Na5InSe2S2 (P21)

This crystal was derived from Na5InS4 (P21/m) by replacing 50% of the S by Se in an ordered pattern.

Method
VASP relaxed the cell in PBEsol, with PBE PAW potentials (Na_pv, S, Se, In_d), a 450 eV cutoff, Gaussian smearing of 0.02 eV. That geometry also served for the hybrid HSE06@PBE (GPAW). A copy was also relaxed with the machine-learned potential MACE-MPA-0.

Computing times, on virtual CPUs of a shared server
Method | k-points | One run
PBEsol (VASP) | 3×3×3 | not given
r2SCAN+D3(BJ) (GPAW) | 3×3×3 | 20 min on 8 CPUs
HSE06@PBE (GPAW) | 2×2×2 | 2.8 min on 6 CPUs
MACE-MPA-0 | n/a | under 1 s on 1 CPU
One run is the wall time to compute the 20-atom cell from scratch, at fixed geometry with those k-points, plus any analysis of its bands, orbitals and charges, which differs between methods.

The formation energy's elemental references include the S8 molecule.

Structure
The crystal is monoclinic (P21). Its primitive cell in extended XYZ format, in Å:
20
Lattice="-0.0562 6.8125 0 0 0 9.1008 7.8966 0.0816 0" pbc="T T T"
Na 2.65 2.316 4.461
Na 5.19 4.578 9.012
Na 5.237 4.464 4.672
Na 2.603 2.431 0.122
Na 3.705 0.152 6.913
Na 4.136 6.742 2.363
Na 6.619 2.276 6.761
Na 1.221 4.618 2.211
Na 0.086 0.039 9.04
Na 7.754 6.855 4.49
Se 1.033 1.566 2.279
Se 6.807 5.328 6.829
Se 5.309 1.585 0.169
Se 2.531 5.31 4.719
S 2.495 5.244 8.885
S 5.346 1.65 4.335
S 1.415 1.879 6.844
S 6.426 5.015 2.294
In 6.489 2.538 2.304
In 1.352 4.356 6.854

Properties
Band gap (eV): PBEsol gives 1.69, HSE06@PBE gives 2.63
Formation energy (eV/atom): PBEsol gives −0.993, MACE-MPA-0 gives −1.015
Volume per atom (Å³): PBEsol gives 24.48, MACE-MPA-0 gives 25.76
Bulk modulus (GPa): MACE-MPA-0 gives 22

In PBEsol the gap is direct; the valence edge is mainly Se p and S p.

Stability
At 0 K, MACE-MPA-0 finds no imaginary vibration in a supercell of 80 atoms.